Relaxed structures: Mg5ZnGa2

In Mg5ZnGa2, one Mg atom in 30 (4-fold site) was replaced by Li, Ca or Au. All runs used one cell of 48 atoms, in which the atoms and the lattice relaxed.

Li substituting for Mg (4-fold site) in Mg5ZnGa2 (P63/mmc), 1 in 30, relaxed in r2SCAN:
{"group": "P31m", "cell": {"a": 7.964, "c": 17.644}, "sites": [["Ga", "1a", 0, 0, 0.6049], ["Ga", "1a", 0, 0, 0.8883], ["Ga", "2b", "1/3", "2/3", 0.607], ["Ga", "2b", "1/3", "2/3", 0.8938], ["Ga", "3c", 0, 0.3147, 0.1045], ["Ga", "3c", 0, 0.35, 0.3925], ["Li", "1a", 0, 0, 0.0379], ["Mg", "1a", 0, 0, 0.199], ["Mg", "1a", 0, 0, 0.4514], ["Mg", "2b", "1/3", "2/3", 0.0524], ["Mg", "2b", "1/3", "2/3", 0.2754], ["Mg", "2b", "1/3", "2/3", 0.4521], ["Mg", "3c", 0, 0.3294, 0.9488], ["Mg", "3c", 0, 0.3323, 0.7561], ["Mg", "3c", 0, 0.3346, 0.5527], ["Mg", "3c", 0, 0.6417, 0.159], ["Mg", "3c", 0, 0.6645, 0.8443], ["Mg", "3c", 0, 0.6666, 0.6586], ["Mg", "3c", 0, 0.6982, 0.3402], ["Zn", "1a", 0, 0, 0.7456], ["Zn", "2b", "1/3", "2/3", 0.7492], ["Zn", "3c", 0, 0.3265, 0.2477]]}

Li substituting for Mg (4-fold site) in Mg5ZnGa2 (P63/mmc), 1 in 30, relaxed in PBEsol:
{"group": "P31m", "cell": {"a": 7.957, "c": 17.611}, "sites": [["Ga", "1a", 0, 0, 0.6055], ["Ga", "1a", 0, 0, 0.8893], ["Ga", "2b", "1/3", "2/3", 0.6078], ["Ga", "2b", "1/3", "2/3", 0.8945], ["Ga", "3c", 0, 0.3129, 0.1055], ["Ga", "3c", 0, 0.3505, 0.3924], ["Li", "1a", 0, 0, 0.039], ["Mg", "1a", 0, 0, 0.2035], ["Mg", "1a", 0, 0, 0.4504], ["Mg", "2b", "1/3", "2/3", 0.0532], ["Mg", "2b", "1/3", "2/3", 0.2713], ["Mg", "2b", "1/3", "2/3", 0.4517], ["Mg", "3c", 0, 0.3296, 0.9495], ["Mg", "3c", 0, 0.3326, 0.7532], ["Mg", "3c", 0, 0.3344, 0.5518], ["Mg", "3c", 0, 0.6417, 0.1587], ["Mg", "3c", 0, 0.6646, 0.8442], ["Mg", "3c", 0, 0.6668, 0.6581], ["Mg", "3c", 0, 0.6972, 0.3404], ["Zn", "1a", 0, 0, 0.747], ["Zn", "2b", "1/3", "2/3", 0.7506], ["Zn", "3c", 0, 0.327, 0.2486]]}

Li substituting for Mg (4-fold site) in Mg5ZnGa2 (P63/mmc), 1 in 30, relaxed in HSE06:
{"group": "P31m", "cell": {"a": 8.023, "c": 17.779}, "sites": [["Ga", "1a", 0, 0, 0.6048], ["Ga", "1a", 0, 0, 0.8883], ["Ga", "2b", "1/3", "2/3", 0.6074], ["Ga", "2b", "1/3", "2/3", 0.894], ["Ga", "3c", 0, 0.3131, 0.1044], ["Ga", "3c", 0, 0.3515, 0.3925], ["Li", "1a", 0, 0, 0.0368], ["Mg", "1a", 0, 0, 0.1977], ["Mg", "1a", 0, 0, 0.4513], ["Mg", "2b", "1/3", "2/3", 0.0527], ["Mg", "2b", "1/3", "2/3", 0.2762], ["Mg", "2b", "1/3", "2/3", 0.4529], ["Mg", "3c", 0, 0.3296, 0.9491], ["Mg", "3c", 0, 0.3324, 0.7551], ["Mg", "3c", 0, 0.3346, 0.5523], ["Mg", "3c", 0, 0.6407, 0.1584], ["Mg", "3c", 0, 0.6645, 0.8454], ["Mg", "3c", 0, 0.6667, 0.6572], ["Mg", "3c", 0, 0.6998, 0.3412], ["Zn", "1a", 0, 0, 0.7457], ["Zn", "2b", "1/3", "2/3", 0.7497], ["Zn", "3c", 0, 0.3261, 0.2478]]}

Ca substituting for Mg (4-fold site) in Mg5ZnGa2 (P63/mmc), 1 in 30, relaxed in r2SCAN:
{"group": "P31m", "cell": {"a": 8.014, "c": 17.73}, "sites": [["Ca", "1a", 0, 0, 0.0483], ["Ga", "1a", 0, 0, 0.608], ["Ga", "1a", 0, 0, 0.8875], ["Ga", "2b", "1/3", "2/3", 0.6062], ["Ga", "2b", "1/3", "2/3", 0.8922], ["Ga", "3c", 0, 0.3225, 0.3961], ["Ga", "3c", 0, 0.3538, 0.1094], ["Mg", "1a", 0, 0, 0.2847], ["Mg", "1a", 0, 0, 0.4559], ["Mg", "2b", "1/3", "2/3", 0.0489], ["Mg", "2b", "1/3", "2/3", 0.2279], ["Mg", "2b", "1/3", "2/3", 0.4485], ["Mg", "3c", 0, 0.3331, 0.747], ["Mg", "3c", 0, 0.3347, 0.5528], ["Mg", "3c", 0, 0.342, 0.9442], ["Mg", "3c", 0, 0.6491, 0.344], ["Mg", "3c", 0, 0.6655, 0.6561], ["Mg", "3c", 0, 0.6667, 0.8414], ["Mg", "3c", 0, 0.6849, 0.1627], ["Zn", "1a", 0, 0, 0.7479], ["Zn", "2b", "1/3", "2/3", 0.7496], ["Zn", "3c", 0, 0.3314, 0.2531]]}

Ca substituting for Mg (4-fold site) in Mg5ZnGa2 (P63/mmc), 1 in 30, relaxed in PBEsol:
{"group": "P31m", "cell": {"a": 8.01, "c": 17.686}, "sites": [["Ca", "1a", 0, 0, 0.0494], ["Ga", "1a", 0, 0, 0.6067], ["Ga", "1a", 0, 0, 0.8874], ["Ga", "2b", "1/3", "2/3", 0.6055], ["Ga", "2b", "1/3", "2/3", 0.8917], ["Ga", "3c", 0, 0.3247, 0.3945], ["Ga", "3c", 0, 0.3506, 0.1088], ["Mg", "1a", 0, 0, 0.2753], ["Mg", "1a", 0, 0, 0.4531], ["Mg", "2b", "1/3", "2/3", 0.0501], ["Mg", "2b", "1/3", "2/3", 0.2377], ["Mg", "2b", "1/3", "2/3", 0.4478], ["Mg", "3c", 0, 0.3331, 0.7493], ["Mg", "3c", 0, 0.3346, 0.5518], ["Mg", "3c", 0, 0.3416, 0.9458], ["Mg", "3c", 0, 0.6531, 0.3444], ["Mg", "3c", 0, 0.6657, 0.656], ["Mg", "3c", 0, 0.6663, 0.8422], ["Mg", "3c", 0, 0.6795, 0.1619], ["Zn", "1a", 0, 0, 0.747], ["Zn", "2b", "1/3", "2/3", 0.7486], ["Zn", "3c", 0, 0.3317, 0.2514]]}

Ca substituting for Mg (4-fold site) in Mg5ZnGa2 (P63/mmc), 1 in 30, relaxed in HSE06:
{"group": "P31m", "cell": {"a": 8.076, "c": 17.864}, "sites": [["Ca", "1a", 0, 0, 0.0486], ["Ga", "1a", 0, 0, 0.6082], ["Ga", "1a", 0, 0, 0.8877], ["Ga", "2b", "1/3", "2/3", 0.6059], ["Ga", "2b", "1/3", "2/3", 0.8921], ["Ga", "3c", 0, 0.3216, 0.3959], ["Ga", "3c", 0, 0.3545, 0.1096], ["Mg", "1a", 0, 0, 0.2855], ["Mg", "1a", 0, 0, 0.4566], ["Mg", "2b", "1/3", "2/3", 0.0484], ["Mg", "2b", "1/3", "2/3", 0.2279], ["Mg", "2b", "1/3", "2/3", 0.448], ["Mg", "3c", 0, 0.333, 0.7473], ["Mg", "3c", 0, 0.3349, 0.5523], ["Mg", "3c", 0, 0.3419, 0.9451], ["Mg", "3c", 0, 0.6485, 0.345], ["Mg", "3c", 0, 0.6653, 0.6546], ["Mg", "3c", 0, 0.6665, 0.843], ["Mg", "3c", 0, 0.6854, 0.1616], ["Zn", "1a", 0, 0, 0.748], ["Zn", "2b", "1/3", "2/3", 0.7494], ["Zn", "3c", 0, 0.3308, 0.2528]]}

Au substituting for Mg (4-fold site) in Mg5ZnGa2 (P63/mmc), 1 in 30, relaxed in r2SCAN:
{"group": "P31m", "cell": {"a": 7.963, "c": 17.639}, "sites": [["Au", "1a", 0, 0, 0.0371], ["Ga", "1a", 0, 0, 0.6076], ["Ga", "1a", 0, 0, 0.8875], ["Ga", "2b", "1/3", "2/3", 0.6044], ["Ga", "2b", "1/3", "2/3", 0.8921], ["Ga", "3c", 0, 0.3188, 0.3942], ["Ga", "3c", 0, 0.3929, 0.1132], ["Mg", "1a", 0, 0, 0.2949], ["Mg", "1a", 0, 0, 0.4585], ["Mg", "2b", "1/3", "2/3", 0.0435], ["Mg", "2b", "1/3", "2/3", 0.2115], ["Mg", "2b", "1/3", "2/3", 0.4461], ["Mg", "3c", 0, 0.3157, 0.9576], ["Mg", "3c", 0, 0.3319, 0.7656], ["Mg", "3c", 0, 0.3349, 0.5533], ["Mg", "3c", 0, 0.6414, 0.3338], ["Mg", "3c", 0, 0.6624, 0.8482], ["Mg", "3c", 0, 0.6645, 0.6612], ["Mg", "3c", 0, 0.7523, 0.1472], ["Zn", "1a", 0, 0, 0.7457], ["Zn", "2b", "1/3", "2/3", 0.7465], ["Zn", "3c", 0, 0.3244, 0.2525]]}

Au substituting for Mg (4-fold site) in Mg5ZnGa2 (P63/mmc), 1 in 30, relaxed in PBEsol:
{"group": "P31m", "cell": {"a": 7.955, "c": 17.621}, "sites": [["Au", "1a", 0, 0, 0.0363], ["Ga", "1a", 0, 0, 0.6094], ["Ga", "1a", 0, 0, 0.8881], ["Ga", "2b", "1/3", "2/3", 0.6052], ["Ga", "2b", "1/3", "2/3", 0.8922], ["Ga", "3c", 0, 0.3173, 0.3945], ["Ga", "3c", 0, 0.3945, 0.1141], ["Mg", "1a", 0, 0, 0.2943], ["Mg", "1a", 0, 0, 0.4594], ["Mg", "2b", "1/3", "2/3", 0.0436], ["Mg", "2b", "1/3", "2/3", 0.2136], ["Mg", "2b", "1/3", "2/3", 0.4459], ["Mg", "3c", 0, 0.3163, 0.9579], ["Mg", "3c", 0, 0.3321, 0.7616], ["Mg", "3c", 0, 0.335, 0.5533], ["Mg", "3c", 0, 0.6398, 0.3334], ["Mg", "3c", 0, 0.6624, 0.848], ["Mg", "3c", 0, 0.6643, 0.6611], ["Mg", "3c", 0, 0.7532, 0.146], ["Zn", "1a", 0, 0, 0.748], ["Zn", "2b", "1/3", "2/3", 0.7478], ["Zn", "3c", 0, 0.3234, 0.2527]]}

Au substituting for Mg (4-fold site) in Mg5ZnGa2 (P63/mmc), 1 in 30, relaxed in HSE06:
{"group": "P31m", "cell": {"a": 8.026, "c": 17.767}, "sites": [["Au", "1a", 0, 0, 0.0377], ["Ga", "1a", 0, 0, 0.6092], ["Ga", "1a", 0, 0, 0.8889], ["Ga", "2b", "1/3", "2/3", 0.6043], ["Ga", "2b", "1/3", "2/3", 0.8918], ["Ga", "3c", 0, 0.3178, 0.3947], ["Ga", "3c", 0, 0.391, 0.113], ["Mg", "1a", 0, 0, 0.296], ["Mg", "1a", 0, 0, 0.4599], ["Mg", "2b", "1/3", "2/3", 0.0431], ["Mg", "2b", "1/3", "2/3", 0.2114], ["Mg", "2b", "1/3", "2/3", 0.4459], ["Mg", "3c", 0, 0.3173, 0.9573], ["Mg", "3c", 0, 0.3323, 0.7632], ["Mg", "3c", 0, 0.3347, 0.5533], ["Mg", "3c", 0, 0.6407, 0.3352], ["Mg", "3c", 0, 0.663, 0.8489], ["Mg", "3c", 0, 0.6642, 0.6597], ["Mg", "3c", 0, 0.7513, 0.1466], ["Zn", "1a", 0, 0, 0.748], ["Zn", "2b", "1/3", "2/3", 0.7469], ["Zn", "3c", 0, 0.324, 0.2526]]}
